Relaxed structures: Ti2Se3

Films of Ti2Se3 with (010) faces were cut to different thicknesses. Each has the bulk's composition, and bare surfaces. The in-plane lattice was held at the bulk's, and all atoms relaxed.

Ti2Se3 (P21/m), relaxed in r2SCAN+D3(BJ):
{"group": "P2_1/m", "cell": {"a": 6.413, "b": 3.575, "c": 9.014, "beta": 104.14}, "sites": [["Se", "2e", 0.0246, 0.25, 0.338], ["Se", "2e", 0.252, 0.25, 0.9959], ["Se", "2e", 0.4755, 0.25, 0.6812], ["Ti", "2e", 0.1333, 0.75, 0.1538], ["Ti", "2e", 0.2801, 0.75, 0.4973]]}

The (010) surface of Ti2Se3 (P21/m), 3.5 Å film, relaxed in r2SCAN:
10
Lattice="9.0841 -0.0572 0 -1.5858 6.298 0 0 0 14.7514" pbc="T T F"
Se 5.76 0.229 5.948
Se -1.037 5.298 5.966
Se 2.303 2.631 6.281
Ti 6.043 5.606 7.281
Ti 4.264 1.575 7.391
Ti 3.234 4.666 7.36
Ti 1.455 0.635 7.47
Se 5.195 3.61 8.471
Se 8.535 0.943 8.786
Se 1.738 6.012 8.804

The (010) surface of Ti2Se3 (P21/m), 3.5 Å film, relaxed in PBEsol:
10
Lattice="9.0275 -0.0009 0 -1.5378 6.1463 0 0 0 14.7514" pbc="T T F"
Se 5.706 0.266 5.904
Se -0.961 5.115 5.994
Se 2.278 2.565 6.329
Ti 6.052 5.553 7.242
Ti 3.229 4.59 7.344
Ti 4.261 1.556 7.407
Ti 1.438 0.593 7.51
Se 5.212 3.581 8.422
Se 8.45 1.031 8.758
Se 1.783 5.88 8.847

The (010) surface of Ti2Se3 (P21/m), 3.5 Å film, relaxed in r2SCAN+D3(BJ):
10
Lattice="9.01 -0.0248 0 -1.5508 6.2265 0 0 0 14.7514" pbc="T T F"
Se 5.708 0.234 5.914
Se -0.978 5.189 5.994
Se 2.287 2.608 6.263
Ti 6.016 5.568 7.276
Ti 4.248 1.574 7.392
Ti 3.211 4.628 7.36
Ti 1.444 0.634 7.476
Se 5.172 3.594 8.489
Se 8.437 1.012 8.757
Se 1.751 5.967 8.837

The (010) surface of Ti2Se3 (P21/m), 5.3 Å film, relaxed in r2SCAN:
15
Lattice="9.0841 -0.0572 0 -1.5858 6.298 0 0 0 16.5025" pbc="T T F"
Se 2.52 2.866 6.104
Se 7.613 5.177 6.181
Se 4.327 5.966 6.35
Ti 1.111 0.946 6.89
Ti 4.325 1.424 6.957
Se 8.42 1.831 8.251
Se 5.557 3.128 8.251
Ti 3.45 4.563 8.251
Ti 6.204 5.631 8.251
Se 1.301 6.062 8.251
Ti 4.325 1.424 9.546
Ti 1.111 0.946 9.613
Se 4.327 5.966 10.153
Se 7.613 5.177 10.322
Se 2.52 2.866 10.399

The (010) surface of Ti2Se3 (P21/m), 5.3 Å film, relaxed in PBEsol:
15
Lattice="9.0275 -0.0009 0 -1.5378 6.1463 0 0 0 16.5025" pbc="T T F"
Se 2.532 2.854 6.075
Se 7.594 5.112 6.197
Se 4.365 5.823 6.365
Ti 1.126 0.975 6.898
Ti 4.275 1.376 6.972
Se 8.377 1.916 8.251
Se 5.541 3.056 8.251
Ti 3.417 4.445 8.251
Ti 6.241 5.581 8.251
Se 1.287 5.872 8.251
Ti 4.275 1.376 9.531
Ti 1.126 0.975 9.605
Se 4.365 5.823 10.137
Se 7.594 5.112 10.305
Se 2.532 2.854 10.428

The (010) surface of Ti2Se3 (P21/m), 5.3 Å film, relaxed in r2SCAN+D3(BJ):
15
Lattice="9.01 -0.0248 0 -1.5508 6.2265 0 0 0 16.5025" pbc="T T F"
Se 2.493 2.871 6.093
Se 7.588 5.126 6.181
Se 4.325 5.913 6.342
Ti 1.102 0.948 6.882
Ti 4.286 1.423 6.956
Se 8.351 1.861 8.251
Se 5.532 3.104 8.251
Ti 3.429 4.525 8.251
Ti 6.186 5.592 8.251
Se 1.301 5.993 8.251
Ti 4.286 1.423 9.546
Ti 1.102 0.948 9.62
Se 4.325 5.913 10.161
Se 7.588 5.126 10.322
Se 2.493 2.871 10.41

The (010) surface of Ti2Se3 (P21/m), 7.0 Å film, relaxed in r2SCAN:
20
Lattice="9.0841 -0.0572 0 -1.5858 6.298 0 0 0 18.2534" pbc="T T F"
Se 2.512 2.849 6.041
Se -1.298 5.269 5.994
Se 4.317 5.998 6.161
Ti 1.286 0.886 6.934
Ti 4.315 1.398 6.941
Ti 3.43 4.464 8.048
Ti 6.227 5.476 7.969
Se 5.472 3 8.311
Se 8.664 1.566 8.41
Se 3.012 0.018 8.495
Se -1.166 4.675 9.844
Se 4.486 6.223 9.758
Se 2.027 3.241 9.942
Ti 4.069 1.777 10.205
Ti 1.272 0.765 10.285
Ti 3.183 4.842 11.312
Ti 6.212 5.355 11.32
Se 3.181 0.243 12.093
Se 4.986 3.392 12.213
Se 8.797 0.972 12.259

The (010) surface of Ti2Se3 (P21/m), 7.0 Å film, relaxed in PBEsol:
20
Lattice="9.0275 -0.0009 0 -1.5378 6.1463 0 0 0 18.2534" pbc="T T F"
Se -1.237 5.22 6.03
Se 2.522 2.874 6.08
Se 4.372 5.889 6.24
Ti 1.243 0.983 7.007
Ti 4.296 1.417 6.997
Ti 6.268 5.436 8.005
Ti 3.407 4.378 8.123
Se 5.501 2.985 8.336
Se 2.974 0.015 8.492
Se 8.544 1.65 8.485
Se -1.054 4.496 9.768
Se 4.516 6.131 9.761
Se 1.989 3.16 9.918
Ti 4.082 1.768 10.13
Ti 1.221 0.71 10.248
Ti 6.247 5.162 11.246
Ti 3.194 4.729 11.257
Se 3.118 0.256 12.013
Se 8.726 0.926 12.223
Se 4.968 3.272 12.174

The (010) surface of Ti2Se3 (P21/m), 7.0 Å film, relaxed in r2SCAN+D3(BJ):
20
Lattice="9.01 -0.0248 0 -1.5508 6.2265 0 0 0 18.2534" pbc="T T F"
Se 2.484 2.856 6.043
Se -1.237 5.157 6.018
Se 4.326 5.946 6.164
Ti 1.274 0.881 6.92
Ti 4.284 1.403 6.938
Ti 6.213 5.432 7.981
Ti 3.412 4.431 8.057
Se 5.454 2.976 8.317
Se 8.583 1.598 8.396
Se 2.984 0.026 8.49
Se 4.475 6.176 9.763
Se 2.005 3.226 9.936
Se -1.124 4.604 9.858
Ti 4.047 1.771 10.196
Ti 1.247 0.77 10.272
Ti 3.175 4.798 11.316
Ti 6.186 5.32 11.333
Se 3.133 0.255 12.089
Se 8.696 1.045 12.235
Se 4.975 3.345 12.211

The (010) surface of Ti2Se3 (P21/m), 8.8 Å film, relaxed in r2SCAN:
25
Lattice="9.0841 -0.0572 0 -1.5858 6.298 0 0 0 20.0045" pbc="T T F"
Se 2.501 2.862 6.063
Se 7.748 5.192 6.068
Se 4.333 6.048 6.295
Ti 1.169 0.936 6.944
Ti 4.291 1.439 6.978
Ti 3.428 4.502 8.135
Ti 6.246 5.526 8.051
Se 8.485 1.678 8.309
Se 5.505 3.045 8.263
Se 1.359 6.208 8.341
Ti 1.122 0.81 10.002
Ti 4.142 1.686 10.002
Se 2.138 3.227 10.002
Se 7.738 4.753 10.002
Se 4.44 6.072 10.002
Se 8.485 1.678 11.696
Se 5.505 3.045 11.741
Se 1.359 6.208 11.664
Ti 3.428 4.502 11.869
Ti 6.246 5.526 11.953
Ti 4.291 1.439 13.026
Ti 1.169 0.936 13.06
Se 4.333 6.048 13.709
Se 2.501 2.862 13.941
Se 7.748 5.192 13.936

The (010) surface of Ti2Se3 (P21/m), 8.8 Å film, relaxed in PBEsol:
25
Lattice="9.0275 -0.0009 0 -1.5378 6.1463 0 0 0 20.0045" pbc="T T F"
Se 2.504 2.879 6.136
Se -1.265 5.119 6.128
Se 4.381 5.919 6.385
Ti 1.157 0.971 7.002
Ti 4.253 1.416 7.032
Ti 6.303 5.451 8.109
Ti 3.413 4.417 8.237
Se 5.498 2.989 8.315
Se 8.397 1.738 8.355
Se 1.358 6.036 8.372
Ti 1.093 0.776 10.002
Ti 4.101 1.637 10.002
Se 2.083 3.155 10.002
Se 7.76 4.607 10.002
Se 4.501 5.98 10.002
Se 8.397 1.738 11.65
Se 1.358 6.036 11.633
Se 5.498 2.989 11.689
Ti 3.413 4.417 11.768
Ti 6.303 5.451 11.895
Ti 1.157 0.971 13.003
Ti 4.253 1.416 12.973
Se 4.381 5.919 13.62
Se 2.504 2.879 13.868
Se -1.265 5.119 13.876

The (010) surface of Ti2Se3 (P21/m), 8.8 Å film, relaxed in r2SCAN+D3(BJ):
25
Lattice="9.01 -0.0248 0 -1.5508 6.2265 0 0 0 20.0045" pbc="T T F"
Se 2.464 2.882 6.07
Se -1.279 5.154 6.081
Se 4.336 6 6.297
Ti 1.16 0.937 6.931
Ti 4.251 1.446 6.971
Ti 3.406 4.467 8.137
Ti 6.229 5.477 8.058
Se 8.414 1.702 8.31
Se 5.478 3.016 8.277
Se 1.365 6.15 8.344
Ti 1.107 0.808 10.002
Ti 4.107 1.68 10.002
Se 2.108 3.217 10.002
Se 7.715 4.705 10.002
Se 4.437 6.025 10.002
Se 8.414 1.702 11.695
Se 5.478 3.016 11.728
Se 1.365 6.15 11.66
Ti 3.406 4.467 11.867
Ti 6.229 5.477 11.946
Ti 4.251 1.446 13.033
Ti 1.16 0.937 13.073
Se 4.336 6 13.707
Se 2.464 2.882 13.935
Se -1.279 5.154 13.923
